Computed properties of CuGe2SnTe5 (P3m1)

This crystal was modelled from ZnGe2SnTe5 (P3m1; itself made from Ge2Sb2Te5 by substitution) by replacing Zn by Cu.

Method
rev-vdW-DF2: plane-wave DFT (VASP), gave the structure

Computing times, on virtual CPUs of a shared server
Method | k-points | One run
rev-vdW-DF2 (VASP) | 9×9×2 | 4.9 min on 6 CPUs
One run is the wall time to compute the 9-atom cell from scratch, at fixed geometry with those k-points, plus any analysis of its bands, orbitals and charges, which differs between methods.

A machine-learned potential finds that this structure, once disturbed, distorts and gains at least 33 meV per atom. The density of states is a broadened average over interpolated bands, and can be 20% or more from the value at the Fermi level itself.

Structure
The crystal is trigonal (P3m1). Its primitive cell in POSCAR format:
CuGe2SnTe5
1.0
4.1496 0 0
-2.0748 3.5936 0
0 0 16.1981
Cu Ge Sn Te
1 2 1 5
Direct
0 0 0.3227
0.3333 0.6667 0.898
0.6667 0.3333 0.1184
0 0 0.6599
0 0 0.0181
0.6667 0.3333 0.8008
0.3333 0.6667 0.2307
0.3333 0.6667 0.551
0.6667 0.3333 0.4004

Properties
Property | rev-vdW-DF2
Formation energy (eV/atom) | −0.073
Volume per atom (Å³) | 26.84
Density of states at E_F (states/eV per atom) | 0.61

It has no band gap in rev-vdW-DF2.